Relaxed structures: Ga5Al3N6P2

In Ga5Al3N6P2, one Al atom in 6 (site 3 of 3) was replaced by B or Mg. All runs used one cell of 32 atoms, in which the atoms and the lattice relaxed.

Ga5Al3N6P2 (Cm), relaxed in r2SCAN:
{"group": "Cm", "cell": {"a": 12.474, "b": 3.331, "c": 11.499, "beta": 118.56}, "sites": [["Al", "2a", 0.0216, 0, 0.8474], ["Al", "2a", 0.0236, 0, 0.3475], ["Al", "2a", 0.2297, 0, 0.7968], ["Ga", "2a", 0.2309, 0, 0.2937], ["Ga", "2a", 0.2492, 0.5, 0.0288], ["Ga", "2a", 0.2518, 0.5, 0.5305], ["Ga", "2a", 0.4954, 0, 0.0782], ["Ga", "2a", 0.4988, 0, 0.5808], ["N", "2a", 0.0513, 0, 0.1946], ["N", "2a", 0.0567, 0, 0.6988], ["N", "2a", 0.0682, 0.5, 0.9459], ["N", "2a", 0.0699, 0.5, 0.4455], ["N", "2a", 0.3076, 0, 0.9827], ["N", "2a", 0.3119, 0, 0.4874], ["P", "2a", 0.316, 0.5, 0.7461], ["P", "2a", 0.3172, 0.5, 0.2452]]}

Ga5Al3N6P2 (Cm), relaxed in PBEsol:
{"group": "Cm", "cell": {"a": 12.477, "b": 3.329, "c": 11.486, "beta": 118.56}, "sites": [["Al", "2a", 0.2712, 0.5, 0.2037], ["Al", "2a", 0.4757, 0.5, 0.652], ["Al", "2a", 0.4777, 0.5, 0.1522], ["Ga", "2a", 0.0015, 0.5, 0.4199], ["Ga", "2a", 0.0047, 0.5, 0.9223], ["Ga", "2a", 0.248, 0, 0.4693], ["Ga", "2a", 0.2504, 0, 0.971], ["Ga", "2a", 0.2699, 0.5, 0.7068], ["N", "2a", 0.1882, 0.5, 0.5127], ["N", "2a", 0.1921, 0.5, 0.017], ["N", "2a", 0.4298, 0, 0.5537], ["N", "2a", 0.4314, 0, 0.0534], ["N", "2a", 0.4444, 0.5, 0.3024], ["N", "2a", 0.4493, 0.5, 0.8062], ["P", "2a", 0.1823, 0, 0.7541], ["P", "2a", 0.1834, 0, 0.2533]]}

Ga5Al3N6P2 (Cm), relaxed in HSE06:
{"group": "Cm", "cell": {"a": 12.461, "b": 3.331, "c": 11.496, "beta": 118.57}, "sites": [["Al", "2a", 0.0219, 0, 0.8475], ["Al", "2a", 0.0239, 0, 0.3476], ["Al", "2a", 0.2294, 0, 0.7967], ["Ga", "2a", 0.2308, 0, 0.2939], ["Ga", "2a", 0.2492, 0.5, 0.0283], ["Ga", "2a", 0.2519, 0.5, 0.5305], ["Ga", "2a", 0.4954, 0, 0.0782], ["Ga", "2a", 0.4989, 0, 0.5808], ["N", "2a", 0.0512, 0, 0.1943], ["N", "2a", 0.0564, 0, 0.6984], ["N", "2a", 0.0682, 0.5, 0.9461], ["N", "2a", 0.07, 0.5, 0.4458], ["N", "2a", 0.3075, 0, 0.9826], ["N", "2a", 0.3118, 0, 0.4875], ["P", "2a", 0.3161, 0.5, 0.7465], ["P", "2a", 0.3175, 0.5, 0.2452]]}

Ga5Al3N6P2 (Cm), relaxed in HSE12s:
{"group": "Cm", "cell": {"a": 12.419, "b": 3.32, "c": 11.461, "beta": 118.57}, "sites": [["Al", "2a", 0.0221, 0, 0.8477], ["Al", "2a", 0.024, 0, 0.3477], ["Al", "2a", 0.2293, 0, 0.7967], ["Ga", "2a", 0.2306, 0, 0.294], ["Ga", "2a", 0.2492, 0.5, 0.0281], ["Ga", "2a", 0.2519, 0.5, 0.5304], ["Ga", "2a", 0.4954, 0, 0.0782], ["Ga", "2a", 0.4988, 0, 0.5808], ["N", "2a", 0.0511, 0, 0.1943], ["N", "2a", 0.0564, 0, 0.6984], ["N", "2a", 0.0682, 0.5, 0.9463], ["N", "2a", 0.0701, 0.5, 0.446], ["N", "2a", 0.3073, 0, 0.9824], ["N", "2a", 0.3118, 0, 0.4874], ["P", "2a", 0.3161, 0.5, 0.7465], ["P", "2a", 0.3175, 0.5, 0.2451]]}

B substituting for Al (site 3 of 3) in Ga5Al3N6P2 (Cm), 1 in 6, relaxed in r2SCAN:
32
Lattice="-6.1776 1.6438 -0.0147 0.0019 6.5826 -0.004 -0.7513 -1.6398 -10.0362" pbc="T T T"
Ga -4.051 1.698 -9.791
Ga -4.01 4.892 -9.823
Ga -1.246 0.049 -9.291
Ga -1.199 3.249 -9.287
N -1.181 1.65 -8.063
N -1.154 4.942 -8.134
P -4.343 1.65 -7.605
P -4.338 4.938 -7.637
Ga -5.676 3.299 -7.087
Ga -5.671 6.582 -7.103
Al -2.35 4.94 -6.577
Al -2.364 1.657 -6.53
N -2.328 -0.01 -5.546
N -2.325 3.317 -5.517
N -5.71 6.58 -5.15
N -5.735 3.301 -5.142
Ga -0.529 -0.002 -4.703
Ga -0.535 3.307 -4.657
Ga -3.969 3.312 -4.173
Ga -3.932 6.575 -4.168
N -3.8 1.668 -3.04
N -3.957 4.921 -2.843
P -0.917 -0.035 -2.537
P -0.701 3.308 -2.454
Al -2.18 1.693 -2.051
Al -2.252 4.876 -1.999
Al -5.06 1.644 -1.597
B -5.082 4.944 -1.595
N -5.04 3.476 -0.692
N -5.009 6.39 -0.703
N -2.322 1.658 -0.194
N -2.221 4.917 -0.151

B substituting for Al (site 3 of 3) in Ga5Al3N6P2 (Cm), 1 in 6, relaxed in PBEsol:
32
Lattice="-6.1798 1.6408 -0.0192 0.0025 6.5726 -0.004 -0.7591 -1.6374 -10.021" pbc="T T T"
Ga -4.058 1.697 -9.778
Ga -4.013 4.883 -9.815
Ga -1.252 0.051 -9.286
Ga -1.198 3.243 -9.283
N -1.19 1.648 -8.058
N -1.159 4.936 -8.136
P -4.346 1.647 -7.59
P -4.341 4.93 -7.628
Ga -5.69 3.293 -7.083
Ga -5.685 6.571 -7.099
Al -2.351 4.933 -6.568
Al -2.365 1.655 -6.514
N -2.334 -0.011 -5.528
N -2.333 3.315 -5.5
N -5.745 3.297 -5.139
N -5.717 6.569 -5.146
Ga -0.532 -0.002 -4.691
Ga -0.541 3.303 -4.645
Ga -3.978 3.31 -4.174
Ga -3.937 6.561 -4.166
N -3.81 1.665 -3.049
N -3.976 4.912 -2.839
P -0.919 -0.039 -2.521
P -0.69 3.304 -2.44
Al -2.188 1.697 -2.057
Al -2.264 4.858 -2.003
Al -5.058 1.641 -1.591
B -5.075 4.933 -1.587
N -5.04 3.487 -0.701
N -5.006 6.365 -0.71
N -2.325 1.657 -0.194
N -2.215 4.909 -0.149

B substituting for Al (site 3 of 3) in Ga5Al3N6P2 (Cm), 1 in 6, relaxed in HSE06:
32
Lattice="-6.1691 1.6434 -0.0146 0.0021 6.5817 -0.0038 -0.7503 -1.64 -10.0261" pbc="T T T"
Ga -4.043 1.699 -9.786
Ga -4.001 4.889 -9.821
Ga -1.244 0.05 -9.284
Ga -1.194 3.248 -9.281
N -1.179 1.649 -8.058
N -1.15 4.942 -8.13
P -4.333 1.65 -7.597
P -4.329 4.936 -7.631
Ga -5.67 3.298 -7.078
Ga -5.664 6.58 -7.095
Al -2.345 4.939 -6.57
Al -2.358 1.656 -6.521
N -2.327 -0.011 -5.535
N -2.325 3.317 -5.507
N -5.73 3.3 -5.136
N -5.704 6.579 -5.144
Ga -0.528 -0.003 -4.696
Ga -0.535 3.307 -4.652
Ga -3.966 3.311 -4.168
Ga -3.927 6.573 -4.161
N -3.797 1.667 -3.04
N -3.957 4.919 -2.84
P -0.919 -0.036 -2.526
P -0.697 3.308 -2.445
Al -2.178 1.695 -2.05
Al -2.252 4.872 -1.999
Al -5.05 1.643 -1.595
B -5.071 4.942 -1.588
N -5.034 3.482 -0.693
N -5.002 6.383 -0.703
N -2.322 1.659 -0.196
N -2.216 4.916 -0.153

B substituting for Al (site 3 of 3) in Ga5Al3N6P2 (Cm), 1 in 6, relaxed in HSE12s:
32
Lattice="-6.1492 1.6377 -0.0135 0.0022 6.5591 -0.0037 -0.7461 -1.6344 -9.9964" pbc="T T T"
Ga -4.027 1.693 -9.759
Ga -3.985 4.873 -9.792
Ga -1.239 0.05 -9.255
Ga -1.19 3.237 -9.252
N -1.146 4.925 -8.105
N -1.174 1.644 -8.034
P -4.317 1.644 -7.574
P -4.313 4.919 -7.608
Ga -5.652 3.286 -7.055
Ga -5.647 6.558 -7.072
Al -2.349 1.65 -6.501
Al -2.336 4.922 -6.548
N -2.318 -0.011 -5.517
N -2.316 3.305 -5.49
N -5.71 3.288 -5.12
N -5.685 6.556 -5.129
Ga -0.525 -0.003 -4.684
Ga -0.531 3.295 -4.641
Ga -3.952 3.299 -4.155
Ga -3.914 6.551 -4.147
N -3.785 1.661 -3.03
N -3.943 4.903 -2.834
P -0.914 -0.036 -2.519
P -0.696 3.297 -2.44
Al -2.172 1.689 -2.043
Al -2.246 4.857 -1.993
Al -5.032 1.637 -1.588
B -5.054 4.925 -1.58
N -5.018 3.468 -0.687
N -4.985 6.363 -0.697
N -2.315 1.653 -0.197
N -2.209 4.899 -0.154

Mg substituting for Al (site 3 of 3) in Ga5Al3N6P2 (Cm), 1 in 6, relaxed in r2SCAN:
32
Lattice="-6.2857 1.6391 0.0093 0.0005 6.5584 -0.0003 -0.7263 -1.6392 -10.2371" pbc="T T T"
Ga -4.071 1.62 -9.944
Ga -4.083 4.938 -9.944
Ga -1.187 -0.018 -9.439
Ga -1.2 3.299 -9.441
N -1.161 1.642 -8.237
N -1.18 4.918 -8.196
P -4.354 1.639 -7.735
P -4.352 4.92 -7.732
Ga -5.772 3.281 -7.217
Ga -5.777 6.557 -7.212
Al -2.34 1.64 -6.688
Al -2.35 4.92 -6.66
N -2.313 0.014 -5.679
N -2.314 3.268 -5.688
N -5.787 3.276 -5.27
N -5.796 6.561 -5.264
Ga -0.514 0.005 -4.827
Ga -0.52 3.275 -4.816
Ga -3.946 3.287 -4.296
Ga -3.962 6.552 -4.295
N -3.814 4.923 -3.212
N -3.927 1.634 -3.055
P -0.874 0.013 -2.634
P -0.879 3.26 -2.633
Al -2.325 1.648 -2.061
Al -2.306 4.906 -2.114
Al -5.188 1.641 -1.496
Mg -5.096 4.918 -1.503
N -5.159 3.174 -0.423
N -5.174 6.664 -0.425
N -2.305 1.633 -0.184
N -2.368 4.923 -0.225

Mg substituting for Al (site 3 of 3) in Ga5Al3N6P2 (Cm), 1 in 6, relaxed in PBEsol:
32
Lattice="-6.2846 1.6364 0.0066 0.0009 6.549 -0.0002 -0.7306 -1.6371 -10.2318" pbc="T T T"
Ga -4.069 1.617 -9.938
Ga -4.081 4.931 -9.939
Ga -1.191 -0.018 -9.437
Ga -1.209 3.294 -9.442
N -1.169 1.639 -8.24
N -1.189 4.911 -8.198
P -4.354 1.636 -7.728
P -4.351 4.912 -7.726
Ga -5.782 3.277 -7.221
Ga -5.787 6.546 -7.216
Al -2.34 1.638 -6.682
Al -2.35 4.913 -6.65
N -2.318 0.014 -5.667
N -2.319 3.262 -5.676
N -5.789 3.272 -5.272
N -5.797 6.551 -5.266
Ga -0.515 0.005 -4.824
Ga -0.521 3.27 -4.812
Ga -3.947 3.281 -4.303
Ga -3.962 6.543 -4.302
N -3.821 4.916 -3.219
N -3.937 1.632 -3.067
P -0.872 0.016 -2.628
P -0.871 3.251 -2.625
Al -2.335 1.647 -2.065
Al -2.308 4.897 -2.118
Al -5.184 1.639 -1.496
Mg -5.088 4.911 -1.502
N -5.155 3.172 -0.418
N -5.17 6.652 -0.421
N -2.299 1.631 -0.182
N -2.357 4.916 -0.221

Mg substituting for Al (site 3 of 3) in Ga5Al3N6P2 (Cm), 1 in 6, relaxed in HSE06:
32
Lattice="-6.2829 1.637 0.0117 0.0006 6.5505 -0.0003 -0.7221 -1.6372 -10.2403" pbc="T T T"
Ga -4.063 1.618 -9.951
Ga -4.075 4.932 -9.951
Ga -1.183 -0.018 -9.441
Ga -1.197 3.295 -9.443
N -1.158 1.64 -8.239
N -1.177 4.912 -8.199
P -4.343 1.637 -7.739
P -4.34 4.914 -7.735
Ga -5.77 3.277 -7.216
Ga -5.775 6.549 -7.211
Al -2.334 1.638 -6.688
Al -2.343 4.914 -6.659
N -2.311 0.014 -5.676
N -2.312 3.263 -5.685
N -5.783 3.273 -5.271
N -5.792 6.553 -5.265
Ga -0.51 0.005 -4.83
Ga -0.516 3.271 -4.82
Ga -3.941 3.283 -4.296
Ga -3.957 6.544 -4.296
N -3.813 4.918 -3.213
N -3.927 1.632 -3.058
P -0.871 0.014 -2.632
P -0.877 3.255 -2.632
Al -2.33 1.646 -2.061
Al -2.308 4.901 -2.113
Al -5.184 1.639 -1.491
Mg -5.093 4.912 -1.501
N -5.158 3.17 -0.418
N -5.173 6.655 -0.42
N -2.305 1.631 -0.187
N -2.365 4.917 -0.226

Mg substituting for Al (site 3 of 3) in Ga5Al3N6P2 (Cm), 1 in 6, relaxed in HSE12s:
32
Lattice="-6.262 1.6317 0.013 0.0005 6.5291 -0.0003 -0.7175 -1.6319 -10.2082" pbc="T T T"
Ga -4.046 1.613 -9.922
Ga -4.058 4.916 -9.922
Ga -1.179 -0.018 -9.411
Ga -1.192 3.284 -9.413
N -1.153 1.635 -8.214
N -1.172 4.896 -8.174
P -4.325 1.631 -7.714
P -4.323 4.898 -7.711
Ga -5.751 3.267 -7.191
Ga -5.756 6.528 -7.186
Al -2.323 1.633 -6.665
Al -2.332 4.898 -6.637
N -2.3 0.014 -5.657
N -2.302 3.253 -5.665
N -5.763 3.262 -5.254
N -5.771 6.532 -5.249
Ga -0.505 0.005 -4.816
Ga -0.511 3.26 -4.806
Ga -3.927 3.273 -4.282
Ga -3.943 6.523 -4.281
N -3.8 4.901 -3.203
N -3.913 1.627 -3.048
P -0.868 0.013 -2.624
P -0.874 3.245 -2.623
Al -2.324 1.64 -2.054
Al -2.303 4.885 -2.105
Al -5.166 1.634 -1.483
Mg -5.076 4.896 -1.493
N -5.141 3.159 -0.414
N -5.156 6.634 -0.416
N -2.299 1.626 -0.187
N -2.36 4.901 -0.226
